Relaxed structures: MgGeAl2In2O8

In MgGeAl2In2O8, every Al atom was replaced by Ga, Sb or Tl. Each began in the structure of MgGeAl2In2O8, and the atoms and the lattice relaxed within its symmetry.

MgGeAl2In2O8 (Cm), relaxed in HSE06 (VASP):
{"group": "Cm", "cell": {"a": 9.811, "b": 6.283, "c": 6.063, "beta": 121.49}, "sites": [["Al", "2a", 0.1311, 0.5, 0.8892], ["Al", "2a", 0.2469, 0, 0.7728], ["Ge", "2a", 0.122, 0.5, 0.356], ["In", "4b", 0.3879, 0.2462, 0.3717], ["Mg", "2a", 0.0198, 0, 0.9743], ["O", "2a", 0.2975, 0, 0.0962], ["O", "2a", 0.3457, 0.5, 0.5748], ["O", "2a", 0.3626, 0.5, 0.1054], ["O", "2a", 0.3876, 0, 0.6603], ["O", "4b", 0.1209, 0.298, 0.1273], ["O", "4b", 0.1293, 0.2392, 0.6918]]}

MgGeIn2Ga2O8 (Cm), relaxed in PBEsol (VASP):
{"group": "Cm", "cell": {"a": 9.915, "b": 6.454, "c": 6.145, "beta": 122.51}, "sites": [["Ga", "2a", 0.1331, 0.5, 0.8878], ["Ga", "2a", 0.2504, 0, 0.771], ["Ge", "2a", 0.1214, 0.5, 0.3635], ["In", "4b", 0.384, 0.2479, 0.3707], ["Mg", "2a", 0.0244, 0, 0.9862], ["O", "2a", 0.2831, 0, 0.0974], ["O", "2a", 0.3499, 0.5, 0.5811], ["O", "2a", 0.3714, 0.5, 0.119], ["O", "2a", 0.3877, 0, 0.6448], ["O", "4b", 0.1187, 0.2982, 0.1325], ["O", "4b", 0.1313, 0.2475, 0.6768]]}

MgGeIn2Ga2O8 (Cm), relaxed in HSE06 (VASP):
{"group": "Cm", "cell": {"a": 9.926, "b": 6.423, "c": 6.15, "beta": 122.37}, "sites": [["Ga", "2a", 0.1339, 0.5, 0.8852], ["Ga", "2a", 0.2495, 0, 0.7716], ["Ge", "2a", 0.1221, 0.5, 0.3566], ["In", "4b", 0.3851, 0.2471, 0.371], ["Mg", "2a", 0.0247, 0, 0.9842], ["O", "2a", 0.2869, 0, 0.0998], ["O", "2a", 0.3472, 0.5, 0.5766], ["O", "2a", 0.3717, 0.5, 0.1191], ["O", "2a", 0.386, 0, 0.6458], ["O", "4b", 0.1208, 0.2985, 0.1333], ["O", "4b", 0.1277, 0.2442, 0.6816]]}

MgGeIn2Sb2O8 (Cm), relaxed in PBEsol (VASP):
{"group": "Cm", "cell": {"a": 10.894, "b": 6.57, "c": 7.158, "beta": 125.58}, "sites": [["Ge", "2a", 0.381, 0, 0.675], ["In", "4b", 0.1216, 0.2409, 0.6436], ["Mg", "2a", 0.4345, 0.5, 0.8906], ["O", "2a", 0.0828, 0, 0.8085], ["O", "2a", 0.1069, 0.5, 0.4411], ["O", "2a", 0.1708, 0, 0.4835], ["O", "2a", 0.2356, 0.5, 0.8992], ["O", "4b", 0.3811, 0.209, 0.8559], ["O", "4b", 0.385, 0.2731, 0.3279], ["Sb", "2a", 0.2366, 0.5, 0.1807], ["Sb", "2a", 0.3869, 0, 0.1557]]}

MgGeTl2In2O8 (Cm), relaxed in PBEsol (VASP):
{"group": "Cm", "cell": {"a": 10.831, "b": 6.627, "c": 6.806, "beta": 124.61}, "sites": [["Ge", "2a", 0.3533, 0, 0.609], ["In", "4b", 0.1278, 0.2534, 0.6273], ["Mg", "2a", 0.4394, 0.5, 0.8861], ["O", "2a", 0.0967, 0.5, 0.3799], ["O", "2a", 0.1222, 0, 0.8488], ["O", "2a", 0.1456, 0, 0.4344], ["O", "2a", 0.2354, 0.5, 0.8604], ["O", "4b", 0.3821, 0.1981, 0.8294], ["O", "4b", 0.3934, 0.1958, 0.4543], ["Tl", "2a", 0.2478, 0.5, 0.2281], ["Tl", "2a", 0.3635, 0, 0.1206]]}

MgGeTl2In2O8 (Cm), relaxed in HSE06 (VASP):
{"group": "Cm", "cell": {"a": 10.788, "b": 6.603, "c": 6.968, "beta": 125.08}, "sites": [["Ge", "2a", 0.145, 0.5, 0.3873], ["In", "4b", 0.3722, 0.2462, 0.3732], ["Mg", "2a", 0.0638, 0, 0.127], ["O", "2a", 0.2649, 0, 0.1502], ["O", "2a", 0.353, 0.5, 0.5533], ["O", "2a", 0.3703, 0.5, 0.1425], ["O", "2a", 0.4092, 0, 0.6232], ["O", "4b", 0.1053, 0.3045, 0.536], ["O", "4b", 0.1159, 0.3031, 0.1719], ["Tl", "2a", 0.1363, 0.5, 0.8796], ["Tl", "2a", 0.26, 0, 0.7852]]}

MgGeIn2Sb2O8 (Cm), held on the lattice of MgGeAl2In2O8, relaxed in r2SCAN (VASP):
{"group": "Cm", "cell": {"a": 9.798, "b": 6.293, "c": 6.071, "beta": 121.4}, "sites": [["Ge", "2a", 0.1048, 0.5, 0.3403], ["In", "4b", 0.376, 0.2566, 0.3668], ["Mg", "2a", 0.0232, 0, 0.9837], ["O", "2a", 0.2525, 0, 0.1201], ["O", "2a", 0.3314, 0.5, 0.5836], ["O", "2a", 0.4033, 0, 0.6067], ["O", "2a", 0.4254, 0.5, 0.1878], ["O", "4b", 0.1119, 0.3007, 0.127], ["O", "4b", 0.1172, 0.2022, 0.6577], ["Sb", "2a", 0.1489, 0.5, 0.8577], ["Sb", "2a", 0.2895, 0, 0.8279]]}

MgGeIn2Sb2O8 (Cm), held on the lattice of MgGeAl2In2O8, relaxed in PBEsol (VASP):
{"group": "Cm", "cell": {"a": 9.807, "b": 6.307, "c": 6.069, "beta": 121.58}, "sites": [["Ge", "2a", 0.1054, 0.5, 0.3492], ["In", "4b", 0.3759, 0.2558, 0.3703], ["Mg", "2a", 0.0221, 0, 0.9885], ["O", "2a", 0.249, 0, 0.1173], ["O", "2a", 0.3363, 0.5, 0.5902], ["O", "2a", 0.3955, 0, 0.6015], ["O", "2a", 0.4124, 0.5, 0.1746], ["O", "4b", 0.1122, 0.2997, 0.1326], ["O", "4b", 0.1244, 0.2058, 0.6443], ["Sb", "2a", 0.1485, 0.5, 0.8616], ["Sb", "2a", 0.2951, 0, 0.8336]]}

MgGeIn2Sb2O8 (Cm), held on the lattice of MgGeAl2In2O8, relaxed in HSE06 (VASP):
{"group": "Cm", "cell": {"a": 9.812, "b": 6.284, "c": 6.063, "beta": 121.48}, "sites": [["Ge", "2a", 0.1066, 0.5, 0.343], ["In", "4b", 0.3765, 0.256, 0.3679], ["Mg", "2a", 0.0235, 0, 0.9885], ["O", "2a", 0.2515, 0, 0.1194], ["O", "2a", 0.3324, 0.5, 0.584], ["O", "2a", 0.4008, 0, 0.6054], ["O", "2a", 0.4189, 0.5, 0.1817], ["O", "4b", 0.1133, 0.301, 0.1303], ["O", "4b", 0.1195, 0.2033, 0.6524], ["Sb", "2a", 0.1469, 0.5, 0.858], ["Sb", "2a", 0.2901, 0, 0.8295]]}
